Relaxed structures: CaF2

In CaF2, one Ca atom in 8 was replaced by Ag, In or Bi. All runs used one cell of 24 atoms, in which the atoms and the lattice relaxed.

Ag substituting for Ca in CaF2 (Pnma), 1 in 8, spin-polarized, relaxed in PBE (VASP):
24
Lattice="-6.041 3.6003 0.0034 6.041 3.6003 -0.0034 0.0041 -3.6003 -7.1647" pbc="T T T"
F 0.837 -0.812 -6.678
F 0.837 2.612 -6.678
Ca -1.516 -0.878 -6.365
Ca -1.516 2.679 -6.365
F -3.192 0.9 -6.058
F 3.005 0.9 -5.755
F -0.08 0.9 -4.777
F -0.048 4.5 -4.833
Ca 1.548 -0.858 -4.344
Ca 1.548 2.658 -4.344
F -2.127 2.664 -4.121
F 3.914 2.736 -4.124
F -3.919 0.9 -3.129
F 2.293 0.9 -2.962
Ca -1.335 4.5 -2.898
Ca -1.567 0.9 -2.773
F 0.078 -0.782 -2.49
F 0.078 2.583 -2.49
F -3 2.534 -1.118
F 3.041 2.866 -1.121
Ca 1.458 0.9 -0.83
F -1.091 4.5 -0.621
Ag 1.664 4.5 -0.611
F -0.862 0.9 -0.488

In substituting for Ca in CaF2 (Pnma), 1 in 8, spin-polarized, relaxed in PBE (VASP):
24
Lattice="-6.0441 3.6679 -0.0035 6.0441 3.6679 0.0035 -0.0042 -3.6679 -7.1332" pbc="T T T"
F 0.865 -0.943 -6.546
F 0.865 2.777 -6.546
Ca -1.517 -0.901 -6.372
Ca -1.518 2.735 -6.372
F -3.085 0.917 -6.023
F 2.928 0.917 -5.987
F -0.117 0.917 -4.747
F -0.088 4.585 -4.683
Ca 1.478 -0.916 -4.281
Ca 1.478 2.75 -4.281
F 3.849 2.731 -4.138
F -2.195 2.77 -4.141
F -3.856 0.917 -3.066
F 2.145 0.917 -3.016
Ca -1.513 0.917 -2.831
Ca -1.504 4.585 -2.801
F 0.025 -0.857 -2.472
F 0.025 2.691 -2.472
F 3.167 2.668 -1.156
F -2.877 2.834 -1.16
Ca 1.521 0.917 -0.759
In 1.559 4.585 -0.683
F -0.862 0.917 -0.531
F -0.823 4.585 -0.535

Bi substituting for Ca in CaF2 (Pnma), 1 in 8, spin-polarized, relaxed in PBE (VASP):
24
Lattice="-6.1305 3.7353 -0.107 6.1907 3.8343 -0.0686 -0.0525 -3.6147 -7.0026" pbc="T T T"
F 1.073 3.072 -6.607
Ca -1.544 -0.422 -6.455
F 0.622 -1.046 -6.304
Ca -1.414 3.086 -6.232
F -3.147 1.326 -5.999
F 2.712 0.704 -5.778
F -0.261 1.209 -4.906
F -0.129 4.457 -4.629
Ca 1.628 -0.974 -4.291
Ca 1.485 2.804 -4.281
F 3.917 2.908 -4.337
F -2.211 2.883 -4.01
F -3.922 0.89 -3.114
F 2.148 1.001 -3.101
Ca -1.471 0.991 -2.905
Ca -1.608 4.836 -2.878
F 0.037 -0.777 -2.595
F 0.134 2.595 -2.372
F 3.13 2.821 -1.251
F -2.768 3.398 -1.319
Ca 1.478 1.027 -0.804
Bi 1.84 4.704 -0.813
F -0.791 5.038 -0.701
F -1.059 0.928 -0.508
